Relaxed structures: KErS2

In KErS2, every K atom was replaced by Ag or Cs. Each began in the structure of KErS2, and the atoms and the lattice relaxed within its symmetry.

KErS2 (R-3m), spin-polarized, not the ground state, relaxed in MS-PBEl (VASP):
{"group": "R-3m", "cell": {"a": 4.054, "c": 22.154}, "sites": [["Er", "3b", 0, 0, 0.5], ["K", "3a", 0, 0, 0], ["S", "6c", 0, 0, 0.2322]]}

KErS2 (R-3m), spin-polarized, not the ground state, relaxed in HSE06 (our DFT code):
{"group": "R-3m", "cell": {"a": 4.02, "c": 21.943}, "sites": [["Er", "3b", 0, 0, 0.5], ["K", "3a", 0, 0, 0], ["S", "6c", 0, 0, 0.2334]]}

KErS2 (R-3m), spin-polarized, not the ground state, relaxed in HSEsol (our DFT code):
{"group": "R-3m", "cell": {"a": 3.977, "c": 21.686}, "sites": [["Er", "3b", 0, 0, 0.5], ["K", "3a", 0, 0, 0], ["S", "6c", 0, 0, 0.2338]]}

AgErS2 (R-3m), spin-polarized, unstable to distortion according to a learned potential, relaxed in r2SCAN (VASP):
{"group": "R-3m", "cell": {"a": 3.985, "c": 18.337}, "sites": [["Ag", "3a", 0, 0, 0], ["Er", "3b", 0, 0, 0.5], ["S", "6c", 0, 0, 0.2461]]}

AgErS2 (R-3m), spin-polarized, unstable to distortion according to a learned potential, relaxed in HSE06 (our DFT code):
{"group": "R-3m", "cell": {"a": 3.981, "c": 18.652}, "sites": [["Ag", "3a", 0, 0, 0], ["Er", "3b", 0, 0, 0.5], ["S", "6c", 0, 0, 0.2452]]}

AgErS2 (R-3m), spin-polarized, unstable to distortion according to a learned potential, relaxed in HSEsol (our DFT code):
{"group": "R-3m", "cell": {"a": 3.948, "c": 18.156}, "sites": [["Ag", "3a", 0, 0, 0], ["Er", "3b", 0, 0, 0.5], ["S", "6c", 0, 0, 0.2467]]}

CsErS2 (R-3m), spin-polarized, relaxed in r2SCAN (VASP):
{"group": "R-3m", "cell": {"a": 4.063, "c": 24.07}, "sites": [["Cs", "3a", 0, 0, 0], ["Er", "3b", 0, 0, 0.5], ["S", "6c", 0, 0, 0.2264]]}

CsErS2 (R-3m), spin-polarized, relaxed in HSEsol (our DFT code):
{"group": "R-3m", "cell": {"a": 4.019, "c": 23.744}, "sites": [["Cs", "3a", 0, 0, 0], ["Er", "3b", 0, 0, 0.5], ["S", "6c", 0, 0, 0.2272]]}

AgErS2 (R-3m), held on the lattice of KErS2, spin-polarized, relaxed in PBEsol (our DFT code):
{"group": "R-3m", "cell": {"a": 3.993, "c": 21.527}, "sites": [["Ag", "3a", 0, 0, 0], ["Er", "3b", 0, 0, 0.5], ["S", "6c", 0, 0, 0.24]]}

AgErS2 (R-3m), held on the lattice of KErS2, spin-polarized, relaxed in HSE06 (our DFT code):
{"group": "R-3m", "cell": {"a": 4.02, "c": 21.943}, "sites": [["Ag", "3a", 0, 0, 0], ["Er", "3b", 0, 0, 0.5], ["S", "6c", 0, 0, 0.237]]}

AgErS2 (R-3m), held on the lattice of KErS2, spin-polarized, relaxed in HSEsol (our DFT code):
{"group": "R-3m", "cell": {"a": 3.977, "c": 21.687}, "sites": [["Ag", "3a", 0, 0, 0], ["Er", "3b", 0, 0, 0.5], ["S", "6c", 0, 0, 0.2381]]}
